LiNiSn4 (I4/mcm)

The starting structure is that of LiIrSn4 (I4/mcm), with Ir replaced by Ni.

Method
VASP relaxed the atoms and the lattice in PBE, with PBE PAW potentials (Li_sv, Ni_pv, Sn_d), a 520 eV cutoff, Gaussian smearing of 0.1 eV and 6×6×6 k-points along the computed cell's own vectors. The spins are collinear and spin–orbit coupling is left out, so no moment has an orbital part. An atom's moment is the part within a sphere round it, so the atoms' moments needn't add up to the cell's.

Computing times, on virtual CPUs of a shared Intel Xeon server
Method | k-points | Work | Runs | Total CPU time
PBE (VASP) | 6×6×6 | 1 cell of 12 atoms, relaxed | 6 | 3.3 h
A total includes any relaxation, mostly from another method's geometry, and further runs for band edges, spin states, other properties or references, whose cells and meshes can differ.

The PBE formation energy is against the pure elements, each relaxed by the same method, and has no fitted corrections. In a test on known compounds, such values lay typically 0.05 eV per atom from measured enthalpies, and over 0.18 in one case of ten. It doesn't show whether the crystal is stable against other compounds.

Structure
The crystal is tetragonal (I4/mcm). Its 12-atom cell in extended XYZ format, in Å:
12
Lattice="-3.271 3.271 5.9716 3.271 -3.271 5.9716 3.271 3.271 -5.9716" pbc="T T T"
Li 0 0 0
Li 0 0 5.972
Ni 0 0 2.986
Ni 0 0 8.957
Sn 1.08 2.191 -1.638
Sn 4.351 1.08 -1.638
Sn -1.08 2.191 4.334
Sn 4.351 1.08 1.638
Sn -1.08 2.191 7.609
Sn 2.191 1.08 7.609
Sn 1.08 2.191 1.638
Sn 2.191 1.08 4.334

Spin moments in μB, in the same order of atoms:
PBE: 0.00 0.00 0.00 0.00 0.00 0.00 0.00 0.00 0.00 0.00 0.00 0.00

Results
Property | Method and value
Net spin moment of the 12-atom cell | PBE gives 0.00 μB
Formation energy | PBE gives −0.175 eV/atom
Volume | PBE gives 21.30 Å³ per atom

In PBE the state given has no atom with a moment of 0.1 μB or more, and no gap or one of under 0.1 eV. Its spins started with sizes of 1.5 μB on Ni. The crystal was first relaxed from a start with parallel spins, and two other patterns of signs were then tried at that geometry. Both ended with much the same moments as the first. An order that wasn't tried may lie lower. The relaxation kept the symmetry of the atoms and their starting spins. Any distortions of under 0.02 Å were then averaged out.